Relaxed structures: RbGeVCl6

Films of RbGeVCl6 with (11-20) faces were cut to different thicknesses. Each has the bulk's composition, and bare surfaces. Indices refer to the conventional cell of the ordered crystal (P312). The in-plane lattice was held at the bulk's, and all atoms relaxed.

The (11-20) surface of RbGeVCl6 (P312), 6.5 Å film, spin-polarized, relaxed in PBEsol:
18
Lattice="7.1589 0 0 0 11.2829 0 0 0 18.9048" pbc="T T F"
Cl 5.38 8.162 6.639
Cl 5.512 0.033 7.413
Ge 3.982 1.939 7.605
Cl 5.726 3.405 7.557
Cl 2.369 10.398 7.698
V 4.302 9.379 8.132
Cl 1.893 3.819 8.753
Cl 3.161 7.36 8.886
Rb 6.727 6.278 8.974
Rb 0.432 0.637 9.931
Cl 3.998 1.719 10.019
Cl 5.266 9.46 10.152
V 2.857 3.738 10.772
Cl 4.79 4.757 11.207
Ge 3.177 7.58 11.3
Cl 1.433 9.046 11.348
Cl 1.647 5.674 11.491
Cl 1.779 2.521 12.266

The (11-20) surface of RbGeVCl6 (P312), 6.5 Å film, spin-polarized, relaxed in r2SCAN:
18
Lattice="7.2927 0 0 0 11.2961 0 0 0 18.9048" pbc="T T F"
Cl 5.429 8.092 6.622
Cl 5.528 0.043 7.239
Ge 4.094 1.991 7.516
Cl 5.871 3.395 7.609
Cl 2.351 10.3 7.668
V 4.35 9.368 8.089
Cl 1.884 3.903 8.831
Cl 3.266 7.307 8.991
Rb 6.925 6.434 9.14
Rb 0.367 0.786 9.765
Cl 4.026 1.659 9.914
Cl 5.409 9.551 10.074
V 2.942 3.72 10.816
Cl 4.942 4.652 11.236
Cl 1.422 9.043 11.295
Ge 3.199 7.639 11.388
Cl 1.764 5.691 11.666
Cl 1.864 2.444 12.282

The (11-20) surface of RbGeVCl6 (P312), 9.8 Å film, spin-polarized, relaxed in PBEsol:
27
Lattice="7.1589 0 0 0 11.2829 0 0 0 22.1618" pbc="T T F"
Cl 5.198 8.433 6.232
Cl 5.988 3.375 7.061
Cl 5.948 11.237 7.792
Ge 4.387 1.982 7.917
Rb 0.129 6.103 8.098
V 4.54 9.363 8.109
Cl 3.105 7.461 8.508
Cl 2.799 10.69 8.492
Cl 2.704 3.845 8.912
Cl 5.84 8.71 9.837
Cl 5.097 2.209 10.255
Cl 5.168 5.578 10.638
Rb 0 0.02 11.081
V 3.579 3.846 11.081
Ge 3.579 7.406 11.081
Cl 1.991 5.578 11.524
Cl 2.062 2.209 11.907
Cl 1.319 8.71 12.325
Cl 4.455 3.845 13.25
Cl 4.054 7.461 13.654
Cl 4.36 10.69 13.67
Rb 7.03 6.103 14.064
V 2.619 9.363 14.053
Ge 2.772 1.982 14.245
Cl 1.211 11.237 14.37
Cl 1.171 3.375 15.101
Cl 1.961 8.433 15.93

The (11-20) surface of RbGeVCl6 (P312), 13.0 Å film, spin-polarized, relaxed in PBEsol:
36
Lattice="7.1589 0 0 0 11.2829 0 0 0 25.4188" pbc="T T F"
Cl 3.681 8.172 6.407
Cl 5.787 3.201 6.761
Cl 5.06 11.108 7.202
Ge 3.955 2.028 7.531
Rb 7.103 5.867 7.935
V 3.534 9.532 8.111
Cl 1.944 11.094 8.099
Cl 2.044 3.736 9.066
Cl 1.997 8.062 9.251
Cl 5.016 9.086 9.756
Cl 4.701 2.004 9.851
Cl 4.731 5.459 10.079
Rb 0.096 11.228 10.772
V 3.396 3.722 10.951
Ge 3.463 7.414 11.273
Cl 2.089 5.448 12.003
Cl 2.112 2.095 12.058
Cl 2.251 9.217 12.626
Cl 4.908 3.576 12.793
Cl 5.046 7.737 13.36
Cl 5.07 11.089 13.416
Ge 3.696 1.772 14.146
V 3.763 9.363 14.468
Rb 7.063 5.587 14.647
Cl 2.428 11.1 15.34
Cl 2.458 7.645 15.567
Cl 2.143 3.444 15.663
Cl 5.162 2.42 16.168
Cl 5.115 9.377 16.353
V 3.625 3.89 17.308
Cl 5.215 5.452 17.32
Rb 0.056 0.226 17.484
Ge 3.204 7.669 17.888
Cl 2.099 5.466 18.217
Cl 1.371 8.842 18.658
Cl 3.478 2.531 19.012
